Relaxed structures: MoS2

A uniaxial stress strained MoS2 along [11-20]. Positive strain is tensile. The atoms and the rest of the lattice relaxed, so that the only stress is the imposed one.

MoS2 (R3m), +1.2% uniaxial strain along [11-20], relaxed in PBE+D3(BJ) (VASP):
{"group": "Cm", "cell": {"a": 5.443, "b": 3.19, "c": 6.248, "beta": 107.08}, "sites": [["Mo", "2a", 0.0009, 0, 0.0008], ["S", "2a", 0.0786, 0.5, 0.7397], ["S", "2a", 0.2545, 0.5, 0.2615]]}

MoS2 (R3m), +2.4% uniaxial strain along [11-20], relaxed in PBE+D3(BJ) (VASP):
{"group": "Cm", "cell": {"a": 5.427, "b": 3.228, "c": 6.238, "beta": 107.26}, "sites": [["Mo", "2a", 0.0015, 0, 0.0008], ["S", "2a", 0.0774, 0.5, 0.7399], ["S", "2a", 0.2552, 0.5, 0.2614]]}

MoS2 (R3m), +3.6% uniaxial strain along [11-20], relaxed in PBE+D3(BJ) (VASP):
{"group": "Cm", "cell": {"a": 5.409, "b": 3.265, "c": 6.229, "beta": 107.48}, "sites": [["Mo", "2a", 0.0021, 0, 0.0008], ["S", "2a", 0.0758, 0.5, 0.74], ["S", "2a", 0.256, 0.5, 0.2612]]}

MoS2 (R3m), +3.6% uniaxial strain along [11-20], other dimensions held, relaxed in PBE+D3(BJ) (VASP):
{"group": "Cm", "cell": {"a": 5.459, "b": 3.265, "c": 6.257, "beta": 106.91}, "sites": [["Mo", "2a", 0.4983, 0.5, 0.9993], ["S", "2a", 0.2477, 0, 0.7412], ["S", "2a", 0.42, 0, 0.2575]]}
